Relaxed structures: MgZnTe2

The outermost plane of Te on both faces of a (110) film of MgZnTe2 was replaced by S or Se. The film has 20 atoms in its cell. They relaxed, at the in-plane lattice that an earlier step gave it.

A (110) film of MgZnTe2, about 11 Å thick, relaxed in PBEsol (our DFT code):
20
Lattice="7.6254 0.0002 0 -2.4521 7.2204 0 0 0 22.0638" pbc="T T F"
Te 3.785 2.665 6.326
Te -1.168 6.466 6.485
Mg 6.12 3.826 7.13
Zn 3.555 0.255 7.158
Mg 2.701 3.514 8.725
Te 2.781 6.307 8.732
Zn -2.318 7.13 8.732
Te 0.101 2.551 8.931
Te -1.173 6.189 10.948
Zn -1.132 3.542 11.032
Mg 1.459 7.15 11.032
Te 3.974 2.73 11.116
Te 0.204 2.694 13.132
Zn 2.715 3.513 13.332
Te 2.682 6.169 13.332
Mg -2.324 7.143 13.339
Zn 3.488 0.162 14.906
Mg 6.105 3.806 14.933
Te 3.714 2.637 15.578
Te -1.172 6.39 15.738

A (110) film of MgZnTe2, about 11 Å thick, relaxed in GAM (VASP):
20
Lattice="7.6254 0.0002 0 -2.4521 7.2204 0 0 0 22.0638" pbc="T T F"
Te 3.794 2.709 6.092
Te -1.213 6.437 6.22
Mg 6.215 3.762 6.804
Zn 3.574 0.223 6.859
Mg 2.75 3.524 8.583
Te 2.72 6.322 8.647
Zn -2.319 7.137 8.582
Te 0.11 2.616 8.794
Zn -1.139 3.548 11.032
Te -1.192 6.242 10.972
Mg 1.454 7.153 11.032
Te 3.919 2.732 11.092
Te 0.145 2.664 13.27
Te 2.649 6.222 13.417
Zn 2.709 3.511 13.481
Mg -2.318 7.094 13.481
Zn 3.525 0.154 15.205
Mg 6.197 3.736 15.26
Te 3.727 2.689 15.844
Te -1.211 6.367 15.971

A (110) film of MgZnTe2, about 11 Å thick, relaxed in r2SCAN (our DFT code):
20
Lattice="7.6254 0.0002 0 -2.4521 7.2204 0 0 0 22.0638" pbc="T T F"
Te 3.79 2.671 6.288
Te -1.18 6.448 6.437
Mg 6.15 3.799 7.042
Zn 3.549 0.247 7.095
Mg 2.708 3.52 8.699
Te 2.761 6.312 8.714
Zn -2.32 7.131 8.704
Te 0.101 2.568 8.901
Zn -1.135 3.545 11.032
Te -1.175 6.205 10.955
Mg 1.46 7.149 11.032
Te 3.959 2.728 11.109
Te 0.187 2.689 13.163
Te 2.671 6.187 13.349
Zn 2.714 3.514 13.359
Mg -2.328 7.135 13.364
Zn 3.494 0.17 14.969
Mg 6.141 3.786 15.022
Te 3.727 2.654 15.627
Te -1.176 6.383 15.776

A (110) film of MgZnTe2, about 11 Å thick, with S for the outermost Te, relaxed in PBEsol (our DFT code):
20
Lattice="7.6254 0.0002 0 -2.4521 7.2204 0 0 0 22.4121" pbc="T T F"
S 3.898 2.561 7.06
S -1 6.394 7.127
Zn 3.421 0.351 7.51
Mg 5.886 4.016 7.512
Te 2.845 6.277 8.826
Mg 2.671 3.479 8.914
Zn -2.255 7.165 8.893
Te 0.052 2.584 9.043
Te -1.129 6.205 11.125
Zn -1.126 3.538 11.206
Mg 1.566 7.073 11.206
Te 3.974 2.684 11.287
Te 0.157 2.73 13.369
Zn 2.702 3.442 13.519
Mg -2.3 7.183 13.498
Te 2.731 6.118 13.586
Zn 3.355 0.258 14.902
Mg 5.85 3.966 14.9
S 3.836 2.501 15.285
S -1.037 6.316 15.352

A (110) film of MgZnTe2, about 11 Å thick, with S for the outermost Te, relaxed in GAM (VASP):
20
Lattice="7.6254 0.0002 0 -2.4521 7.2204 0 0 0 22.4121" pbc="T T F"
S 3.904 2.587 6.862
S -1.054 6.338 6.915
Zn 3.427 0.308 7.223
Mg 5.955 3.941 7.174
Mg 2.705 3.457 8.758
Te 2.77 6.269 8.757
Zn -2.272 7.148 8.753
Te 0.054 2.623 8.909
Zn -1.141 3.549 11.206
Te -1.151 6.26 11.15
Mg 1.552 7.083 11.206
Te 3.914 2.687 11.262
Te 0.12 2.716 13.504
Zn 2.714 3.463 13.659
Te 2.715 6.192 13.655
Mg -2.269 7.157 13.655
Zn 3.397 0.266 15.189
Mg 5.944 3.925 15.238
S 3.872 2.57 15.497
S -1.059 6.302 15.55

A (110) film of MgZnTe2, about 11 Å thick, with S for the outermost Te, relaxed in r2SCAN (our DFT code):
20
Lattice="7.6254 0.0002 0 -2.4521 7.2204 0 0 0 22.4121" pbc="T T F"
S 3.902 2.566 7.024
S -1.015 6.374 7.086
Zn 3.412 0.342 7.447
Mg 5.911 3.988 7.418
Te 2.82 6.28 8.815
Mg 2.682 3.481 8.886
Zn -2.262 7.161 8.868
Te 0.058 2.596 9.012
Te -1.132 6.217 11.131
Zn -1.125 3.537 11.206
Mg 1.558 7.079 11.206
Te 3.961 2.683 11.281
Te 0.148 2.721 13.401
Zn 2.704 3.45 13.544
Mg -2.299 7.171 13.526
Te 2.72 6.141 13.597
Zn 3.36 0.27 14.965
Mg 5.885 3.951 14.994
S 3.85 2.522 15.326
S -1.04 6.311 15.388

A (110) film of MgZnTe2, about 11 Å thick, with Se for the outermost Te, relaxed in PBEsol (our DFT code):
20
Lattice="7.6254 0.0002 0 -2.4521 7.2204 0 0 0 22.4121" pbc="T T F"
Se 3.842 2.607 6.833
Se -1.074 6.429 6.927
Zn 3.477 0.308 7.449
Mg 5.972 3.947 7.429
Mg 2.684 3.487 8.912
Te 2.824 6.283 8.862
Zn -2.279 7.15 8.901
Te 0.071 2.569 9.065
Te -1.141 6.196 11.122
Zn -1.124 3.537 11.206
Mg 1.528 7.101 11.206
Te 3.978 2.698 11.29
Te 0.177 2.717 13.347
Zn 2.709 3.469 13.511
Te 2.719 6.136 13.55
Mg -2.304 7.168 13.5
Zn 3.414 0.219 14.963
Mg 5.943 3.907 14.983
Se 3.779 2.56 15.485
Se -1.098 6.354 15.579

A (110) film of MgZnTe2, about 11 Å thick, with Se for the outermost Te, relaxed in GAM (VASP):
20
Lattice="7.6254 0.0002 0 -2.4521 7.2204 0 0 0 22.4121" pbc="T T F"
Se 3.829 2.626 6.599
Se -1.142 6.381 6.675
Zn 3.488 0.245 7.142
Mg 6.045 3.858 7.079
Mg 2.712 3.457 8.761
Te 2.749 6.265 8.787
Zn -2.3 7.133 8.762
Te 0.061 2.611 8.931
Te -1.158 6.253 11.147
Zn -1.14 3.548 11.206
Mg 1.526 7.102 11.206
Te 3.919 2.696 11.265
Te 0.134 2.713 13.481
Te 2.712 6.213 13.625
Zn 2.719 3.494 13.65
Mg -2.267 7.151 13.651
Zn 3.476 0.228 15.27
Mg 6.051 3.866 15.333
Se 3.803 2.64 15.737
Se -1.12 6.36 15.813

A (110) film of MgZnTe2, about 11 Å thick, with Se for the outermost Te, relaxed in r2SCAN (our DFT code):
20
Lattice="7.6254 0.0002 0 -2.4521 7.2204 0 0 0 22.4121" pbc="T T F"
Se 3.85 2.61 6.802
Se -1.085 6.409 6.889
Mg 5.998 3.92 7.337
Zn 3.47 0.3 7.385
Te 2.801 6.288 8.849
Mg 2.693 3.492 8.884
Zn -2.284 7.149 8.877
Te 0.074 2.585 9.035
Te -1.145 6.21 11.129
Zn -1.125 3.538 11.206
Mg 1.523 7.104 11.206
Te 3.964 2.697 11.283
Te 0.163 2.709 13.377
Zn 2.708 3.474 13.535
Mg -2.306 7.158 13.528
Te 2.707 6.156 13.563
Zn 3.419 0.228 15.027
Mg 5.977 3.891 15.075
Se 3.795 2.576 15.523
Se -1.099 6.346 15.61
